Na2PtH2 (R-3m)

Na2PtH2 was built from Rb2PtH2 (R-3m) by replacing Rb by Na.

Method
VASP relaxed the cell in HSE06, with PBE PAW potentials (H, Na_pv, Pt), a 520 eV cutoff, Gaussian smearing of 0.02 eV, 25% exact exchange screened at 0.2 1/Å, and energies, forces and stresses corrected to twice the k-points along each axis by r2SCAN's change. That geometry also served for MS2 (GPAW). A copy was also relaxed with r2SCAN (VASP) and the machine-learned potential PET-MAD-S 1.6.

Computing times, on virtual CPUs of a shared Intel Xeon server
Method | k-points | One run
HSE06 (VASP) | 5×5×5 | not given
r2SCAN (VASP) | 8×8×8 | not given
MS2 (GPAW) | 8×8×8 | 2.6 min on 2 CPUs
DD-PBE0 (VASP) | 4×4×4 | not given
PET-MAD-S 1.6 | n/a | under 1 s on 1 CPU
One run is the wall time to compute the 5-atom cell from scratch, at fixed geometry with those k-points, plus any analysis of its bands, orbitals and charges, which differs between methods. One run of DD-PBE0 (VASP) leaves out the run for its permittivity. Semilocal runs correct the energies, forces and stresses of HSE06 (VASP) for a coarse k-mesh, and a single run's time leaves them out.

Spin-orbit coupling is left out of the properties listed below, though the crystal holds Pt.

Properties
Property | Method and value
Band gap (eV) | HSE06 gives 2.04, r2SCAN gives 1.63, MS2 gives 1.31
Formation energy (eV/atom) | HSE06 gives −0.330, r2SCAN gives −0.331, PET-MAD-S 1.6 gives −0.313
Volume per atom (Å³) | HSE06 gives 18.01, r2SCAN gives 17.48, PET-MAD-S 1.6 gives 17.63
Bulk modulus (GPa) | PET-MAD-S 1.6 gives 22
Harmonic-mean electron mass (m_e) | r2SCAN gives 0.341
Shear modulus (GPa) | PET-MAD-S 1.6 gives 10
Debye temperature from elasticity (K) | PET-MAD-S 1.6 gives 192

In HSE06 the gap is nearly direct.

Stability
At 0 K, PBEsol in the program Quantum ESPRESSO finds no imaginary vibration at the zone centre, though BEEF-vdW in the program VASP finds almost no stiffness against one strain.

Structure
Trigonal, R-3m (No. 166, hexagonal axes), with a = 4.407 Å, c = 16.057 Å
H 6c (0, 0, 0.1030)
Na 6c (0, 0, 0.2472)
Pt 3a (0, 0, 0)